Crystal record: Ta8Ni3Pt (P422)

This crystal was modelled from Ta2Ni (I4/mcm) by replacing 25% of the Ni by Pt in an ordered pattern.

Method
The geometry is from r2SCAN (our DFT code, 500 eV cutoff) under symmetry constraints. Values from the machine-learned potential PET-OMat-S and vdW-DF-cx (VASP) follow a separate relaxation.

Computing times, on virtual CPUs of a shared AMD EPYC server
Method | k-points | One run
r2SCAN (our DFT code) | 7×5×5 | 1.8 min on 1 CPU
vdW-DF-cx (VASP) | 7×5×5 | not given
r2SCAN (our DFT code, second run) | 7×5×5 | 54 s on 1 CPU
PET-OMat-S | n/a | under 1 s on 1 CPU
One run is the wall time to compute the 12-atom cell from scratch, at fixed geometry with those k-points, plus any analysis of its bands, orbitals and charges, which differs between methods.

The properties listed below are for a state with no moment on Ni. The density of states is a broadened average over interpolated bands, and can be 20% or more from the value at the Fermi level itself.

Properties
Property | r2SCAN | PET-OMat-S | vdW-DF-cx
Formation energy (eV/atom) | −0.310 | −0.289 | −0.288
Volume per atom (Å³) | 15.99 | 16.18 | 15.82
Bulk modulus (GPa) | 236 | 213 | n/a
Density of states within 0.4 eV of E_F (states/eV per atom) | 0.80 | n/a | 0.87
Shear modulus (GPa) | 103 | 81 | n/a
Debye temperature from elasticity (K) | 339 | 301 | n/a

It has no band gap in r2SCAN, and the states at the Fermi level are mainly Ta d. The force field EAM disagrees on the shear modulus, giving 52 GPa.

Stability
At 0 K, PBEsol in our DFT code finds no imaginary vibration at the zone centre. Its r2SCAN energy of mixing from Ta2Ni and Ta2Pt in the I4/mcm structure is −5 meV/atom.

Structure
The crystal is tetragonal (P422). Its primitive cell in extended XYZ format, in Å:
12
Lattice="0 0 -4.9106 0 6.2504 0 6.2504 0 0" pbc="T T T"
Pt 0 0 -1.228
Ni 3.125 3.125 -3.683
Ni 0 0 -3.683
Ni 3.125 3.125 -1.228
Ta 4.081 1.016 -4.879
Ta 1.016 4.081 -2.487
Ta 5.234 2.169 -2.487
Ta 2.169 5.234 -4.879
Ta 2.169 1.016 -2.487
Ta 5.234 4.081 -4.879
Ta 1.016 2.169 -4.879
Ta 4.081 5.234 -2.487